Computed properties of Sr2PdLiAs2 (Pmmn)

Sr2PdLiAs2 was built from Sr2PdCuAs2 (P-6m2) by replacing Cu by Li, then rearranging the Li and Pd atoms into a pattern of space group Pmmn.

Method
The geometry is from PBEsol (VASP, 520 eV cutoff) under symmetry constraints. Single-point runs followed with r2SCAN (GPAW) and SCAN+rVV10 (VASP). Values from the machine-learned potential MACE-MPA-0 follow a separate relaxation.

Computing times, on virtual CPUs of a shared Intel Xeon server
Method | k-points | One run
PBEsol (VASP) | 8×5×4 | not given
r2SCAN (GPAW) | 8×5×4 | 4.5 min on 8 CPUs
SCAN+rVV10 (VASP) | 8×5×4 | not given
MACE-MPA-0 | n/a | under 1 s on 1 CPU
One run is the wall time to compute the 12-atom cell from scratch, at fixed geometry with those k-points, plus any analysis of its bands, orbitals and charges, which differs between methods.

SCAN+rVV10 is the meta-GGA SCAN with nonlocal correlation for dispersion forces. The density of states is a broadened average over interpolated bands, and can be 20% or more from the value at the Fermi level itself.

Structure
The crystal is orthorhombic (Pmmn). Its primitive cell in fractional coordinates:
a, b, c = 4.279, 7.569, 8.599 Å; α, β, γ = 90°, 90°, 90°
Li 0 0.3301 0.5
Li 0.5 0.1704 0
Pd 0.5 0.8317 0.5
Pd 0 0.6688 0
As 0 0.6618 0.5
As 0.5 0.1639 0.5
As 0 0.3366 0
As 0.5 0.8388 0
Sr 0 0.989 0.7441
Sr 0.5 0.5115 0.7559
Sr 0 0.989 0.2559
Sr 0.5 0.5115 0.2441

Properties
Formation energy (eV/atom): PBEsol gives −0.965, MACE-MPA-0 gives −0.952
Volume per atom (Å³): PBEsol gives 23.20, MACE-MPA-0 gives 23.84
Bulk modulus (GPa): MACE-MPA-0 gives 49
Density of states within 0.4 eV of E_F (states/eV per atom): PBEsol gives 0.35, r2SCAN gives 0.29, SCAN+rVV10 gives 0.29

It has no band gap in PBEsol, and the states at the Fermi level are mainly Pd d and As p.

Stability
At 0 K, MACE-MPA-0 finds no imaginary vibration in a supercell of 24 atoms. In PBEsol another ordering, of space group Amm2, lies 13 meV/atom lower.